Relaxed structures: MnAu2Al

One point defect at a time was put into MnAu2Al: Mn-on-Al antisite; Mn vacancy; Au vacancy. The perfect cell has 32 atoms. Its lattice was held, and the atoms relaxed.

MnAu2Al (P4/mmm), spin-polarized, not the ground state, relaxed in r2SCAN:
{"group": "P4/mmm", "cell": {"a": 4.333, "c": 3.462}, "sites": [["Al", "1c", 0.5, 0.5, 0], ["Au", "2e", 0, 0.5, 0.5], ["Mn", "1a", 0, 0, 0]]}

MnAu2Al (P4/mmm), spin-polarized, not the ground state, relaxed in PBEsol:
{"group": "P4/mmm", "cell": {"a": 4.215, "c": 3.518}, "sites": [["Al", "1c", 0.5, 0.5, 0], ["Au", "2e", 0, 0.5, 0.5], ["Mn", "1a", 0, 0, 0]]}

A neutral Mn-on-Al antisite in MnAu2Al (P4/mmm), 32-atom cell, spin-polarized, not the ground state, relaxed in r2SCAN:
{"group": "I4/mmm", "cell": {"a": 8.666, "c": 13.847}, "sites": [["Al", "2a", 0, 0, 0], ["Al", "4c", 0, 0.5, 0], ["Al", "4d", 0, 0.5, 0.25], ["Al", "4e", 0, 0, 0.2568], ["Au", "16n", 0, 0.2454, 0.1259], ["Au", "16n", 0, 0.2562, 0.3745], ["Mn", "2b", 0, 0, 0.5], ["Mn", "8f", 0.25, 0.25, 0.25], ["Mn", "8h", 0.2495, 0.2495, 0.5]]}

A neutral Mn-on-Al antisite in MnAu2Al (P4/mmm), 32-atom cell, spin-polarized, not the ground state, relaxed in PBEsol:
{"group": "I4/mmm", "cell": {"a": 8.431, "c": 14.073}, "sites": [["Al", "2b", 0, 0, 0.5], ["Al", "4c", 0, 0.5, 0], ["Al", "4d", 0, 0.5, 0.25], ["Al", "4e", 0, 0, 0.247], ["Au", "16n", 0, 0.2484, 0.3742], ["Au", "16n", 0, 0.2518, 0.125], ["Mn", "2a", 0, 0, 0], ["Mn", "8f", 0.25, 0.25, 0.25], ["Mn", "8h", 0.2496, 0.2496, 0.5]]}

A neutral Mn vacancy in MnAu2Al (P4/mmm), 32-atom cell, spin-polarized, not the ground state, relaxed in r2SCAN:
{"group": "I4/mmm", "cell": {"a": 8.666, "c": 13.847}, "sites": [["Al", "8f", 0.25, 0.25, 0.25], ["Al", "8h", 0.2473, 0.2473, 0], ["Au", "16n", 0, 0.2446, 0.1215], ["Au", "16n", 0, 0.2512, 0.3752], ["Mn", "2b", 0, 0, 0.5], ["Mn", "4c", 0, 0.5, 0], ["Mn", "4d", 0, 0.5, 0.25], ["Mn", "4e", 0, 0, 0.2508]]}

A neutral Mn vacancy in MnAu2Al (P4/mmm), 32-atom cell, spin-polarized, not the ground state, relaxed in PBEsol:
{"group": "I4/mmm", "cell": {"a": 8.431, "c": 14.073}, "sites": [["Al", "8f", 0.25, 0.25, 0.25], ["Al", "8h", 0.2467, 0.2467, 0], ["Au", "16n", 0, 0.2466, 0.1227], ["Au", "16n", 0, 0.2505, 0.3756], ["Mn", "2b", 0, 0, 0.5], ["Mn", "4c", 0, 0.5, 0], ["Mn", "4d", 0, 0.5, 0.25], ["Mn", "4e", 0, 0, 0.2501]]}

A neutral Au vacancy in MnAu2Al (P4/mmm), 32-atom cell, spin-polarized, not the ground state, relaxed in r2SCAN:
{"group": "Immm", "cell": {"a": 8.666, "b": 8.666, "c": 13.847}, "sites": [["Al", "8l", 0, 0.2483, 0.1224], ["Al", "8l", 0, 0.2486, 0.3743], ["Au", "2b", 0, 0.5, 0.5], ["Au", "2c", 0, 0, 0.5], ["Au", "2d", 0, 0.5, 0], ["Au", "4i", 0, 0, 0.2392], ["Au", "4j", 0, 0.5, 0.2488], ["Au", "8k", 0.25, 0.25, 0.25], ["Au", "8n", 0.242, 0.2474, 0], ["Mn", "8m", 0.2457, 0, 0.1203], ["Mn", "8m", 0.2467, 0, 0.374]]}

A neutral Au vacancy in MnAu2Al (P4/mmm), 32-atom cell, spin-polarized, not the ground state, relaxed in PBEsol:
{"group": "Immm", "cell": {"a": 8.431, "b": 8.431, "c": 14.073}, "sites": [["Al", "8l", 0, 0.2444, 0.1209], ["Al", "8l", 0, 0.2495, 0.374], ["Au", "2b", 0, 0.5, 0.5], ["Au", "2c", 0, 0, 0.5], ["Au", "2d", 0, 0.5, 0], ["Au", "4i", 0, 0, 0.239], ["Au", "4j", 0, 0.5, 0.2429], ["Au", "8k", 0.25, 0.25, 0.25], ["Au", "8n", 0.2423, 0.2463, 0], ["Mn", "8m", 0.2438, 0, 0.375], ["Mn", "8m", 0.2498, 0.5, 0.3779]]}
